Crystal record: Pd4B3 (C2/c)

This crystal was modelled from Ni4B3 (C2/c) by replacing Ni by Pd.

Method
Structure relaxed by PBEsol in a DFT program. Relaxed separately: the machine-learned potential SevenNet-0.

Computing times, on virtual CPUs of a shared Intel Xeon (Granite Rapids) server
Method | k-points | One run
PBEsol | 9×9×4 | 1.7 min on 2 CPUs
r2SCAN | 9×9×4 | 3.9 min on 1 CPU
SevenNet-0 | n/a | under 1 s on 1 CPU
One run is the wall time to compute the 14-atom cell from scratch, at fixed geometry with those k-points, plus any analysis of its bands, orbitals and charges, which differs between methods.

The density of states is a broadened average over interpolated bands, and can be 20% or more from the value at the Fermi level itself.

Structure
data_Pd4B3
_symmetry_space_group_name_H-M 'C2/c'
_symmetry_Int_Tables_number 15
_cell_length_a 6.736
_cell_length_b 5.412
_cell_length_c 8.574
_cell_angle_alpha 90
_cell_angle_beta 99.96
_cell_angle_gamma 90
loop_
_atom_site_label
_atom_site_fract_x
_atom_site_fract_y
_atom_site_fract_z
B1 0.2678 0.4236 0.0625
B2 0 0.105 0.75
Pd1 0.2811 0.072 0.2073
Pd2 0.0449 0.7497 0.0023

Properties
Property | PBEsol | SevenNet-0
Formation energy (eV/atom) | −0.114 | −0.100
Volume per atom (Å³) | 10.99 | 11.48
Bulk modulus (GPa) | n/a | 173
Density of states within 0.4 eV of E_F (states/eV per atom) | 0.32 | n/a

It has no band gap in PBEsol.

Stability
At 0 K, SevenNet-0 finds it unstable, with imaginary vibration in a supercell of 56 atoms (down to 39i cm⁻¹).